Relaxed structures: PbSi5Ge6

The amount of Ga in PbSi5Ge6 was varied, by putting it in place of one Si atom (site 3 of 5) in cells of 48 and 12 atoms. In each cell the atoms and the lattice relaxed.

PbSi5Ge6 (P3m1), relaxed in PBE (GPAW):
{"group": "P3m1", "cell": {"a": 4.041, "c": 20.099}, "sites": [["Ge", "1a", 0, 0, 0.3656], ["Ge", "1a", 0, 0, 0.8853], ["Ge", "1b", "1/3", "2/3", 0.0456], ["Ge", "1b", "1/3", "2/3", 0.5252], ["Ge", "1c", "2/3", "1/3", 0.2056], ["Ge", "1c", "2/3", "1/3", 0.7262], ["Pb", "1b", "1/3", "2/3", 0.663], ["Si", "1a", 0, 0, 0.0067], ["Si", "1a", 0, 0, 0.4869], ["Si", "1b", "1/3", "2/3", 0.1668], ["Si", "1c", "2/3", "1/3", 0.3269], ["Si", "1c", "2/3", "1/3", 0.8461]]}

Ga substituting for Si (site 3 of 5) in PbSi5Ge6 (P3m1), 5% Ga, relaxed in PBE (GPAW):
{"group": "P3m1", "cell": {"a": 8.081, "c": 20.104}, "sites": [["Ga", "1a", 0, 0, 0.3274], ["Ge", "1a", 0, 0, 0.2046], ["Ge", "1a", 0, 0, 0.7258], ["Ge", "1b", "1/3", "2/3", 0.0463], ["Ge", "1b", "1/3", "2/3", 0.5276], ["Ge", "1c", "2/3", "1/3", 0.3647], ["Ge", "1c", "2/3", "1/3", 0.8849], ["Ge", "3d", 0.1667, 0.3335, 0.8855], ["Ge", "3d", 0.1668, 0.3336, 0.3656], ["Ge", "3d", 0.3323, 0.1662, 0.5242], ["Ge", "3d", 0.3353, 0.1676, 0.0457], ["Ge", "3d", 0.5003, 0.0006, 0.2066], ["Ge", "3d", 0.5006, 0.0012, 0.726], ["Pb", "1b", "1/3", "2/3", 0.6637], ["Pb", "3d", 0.3332, 0.1666, 0.6618], ["Si", "1a", 0, 0, 0.8459], ["Si", "1b", "1/3", "2/3", 0.1678], ["Si", "1c", "2/3", "1/3", 0.0055], ["Si", "1c", "2/3", "1/3", 0.4865], ["Si", "3d", 0.0041, 0.5021, 0.3285], ["Si", "3d", 0.1666, 0.3332, 0.007], ["Si", "3d", 0.1685, 0.337, 0.4866], ["Si", "3d", 0.3324, 0.1662, 0.1667], ["Si", "3d", 0.5001, 0.0002, 0.8458]]}

Ga substituting for Si (site 3 of 5) in PbSi5Ge6 (P3m1), 20% Ga, relaxed in PBE (GPAW):
12
Lattice="4.0441 0 0 -2.022 3.5023 0 0 0 20.3316" pbc="T T T"
Si 0 0 0.106
Ge 0 2.335 0.886
Si 0 2.335 3.328
Ge 2.022 1.167 4.11
Ga 2.022 1.167 6.617
Ge 0 0 7.528
Si 0 0 9.944
Ge 0 2.335 10.727
Pb 0 2.335 13.498
Ge 2.022 1.167 14.795
Si 2.022 1.167 17.206
Ge 0 0 17.996
